Relaxed structures: KNa2AsO4

In KNa2AsO4, one As atom in 4 was replaced by Si or Sn. All runs used one cell of 32 atoms, in which the atoms and the lattice relaxed.

Si substituting for As in KNa2AsO4 (I-42m), 1 in 4, spin-polarized, relaxed in r2SCAN:
{"group": "I-4m2", "cell": {"a": 8.069, "c": 14.537}, "sites": [["As", "2b", 0, 0, 0.5], ["As", "2c", 0, 0.5, 0.25], ["As", "2d", 0, 0.5, 0.75], ["K", "4e", 0, 0, 0.251], ["K", "4f", 0, 0.5, 0.5011], ["Na", "16j", 0.2484, 0.2486, 0.8756], ["O", "8i", 0, 0.1652, 0.9351], ["O", "8i", 0, 0.1741, 0.4343], ["O", "8i", 0, 0.3263, 0.1841], ["O", "8i", 0, 0.3265, 0.6839], ["Si", "2a", 0, 0, 0]]}

Si substituting for As in KNa2AsO4 (I-42m), 1 in 4, spin-polarized, relaxed in PBEsol:
{"group": "I-4m2", "cell": {"a": 8.066, "c": 14.664}, "sites": [["As", "2b", 0, 0, 0.5], ["As", "2c", 0, 0.5, 0.25], ["As", "2d", 0, 0.5, 0.75], ["K", "4e", 0, 0, 0.2514], ["K", "4f", 0, 0.5, 0.5015], ["Na", "16j", 0.2481, 0.2485, 0.8758], ["O", "8i", 0, 0.1669, 0.9359], ["O", "8i", 0, 0.1753, 0.4346], ["O", "8i", 0, 0.325, 0.1844], ["O", "8i", 0, 0.3252, 0.6842], ["Si", "2a", 0, 0, 0]]}

Sn substituting for As in KNa2AsO4 (I-42m), 1 in 4, spin-polarized, relaxed in r2SCAN:
{"group": "I-4m2", "cell": {"a": 8.16, "c": 14.764}, "sites": [["As", "2b", 0, 0, 0.5], ["As", "2c", 0, 0.5, 0.25], ["As", "2d", 0, 0.5, 0.75], ["K", "4e", 0, 0, 0.2502], ["K", "4f", 0, 0.5, 0.5061], ["Na", "16j", 0.2443, 0.246, 0.3704], ["O", "8i", 0, 0.1715, 0.4345], ["O", "8i", 0, 0.1922, 0.9212], ["O", "8i", 0, 0.3265, 0.6863], ["O", "8i", 0, 0.3274, 0.1854], ["Sn", "2a", 0, 0, 0]]}

Sn substituting for As in KNa2AsO4 (I-42m), 1 in 4, spin-polarized, relaxed in PBEsol:
{"group": "I-4m2", "cell": {"a": 8.162, "c": 14.87}, "sites": [["As", "2b", 0, 0, 0.5], ["As", "2c", 0, 0.5, 0.25], ["As", "2d", 0, 0.5, 0.75], ["K", "4e", 0, 0, 0.2484], ["K", "4f", 0, 0.5, 0.5065], ["Na", "16j", 0.2447, 0.2464, 0.3716], ["O", "8i", 0, 0.1725, 0.4347], ["O", "8i", 0, 0.1957, 0.9234], ["O", "8i", 0, 0.325, 0.6869], ["O", "8i", 0, 0.3261, 0.1857], ["Sn", "2a", 0, 0, 0]]}
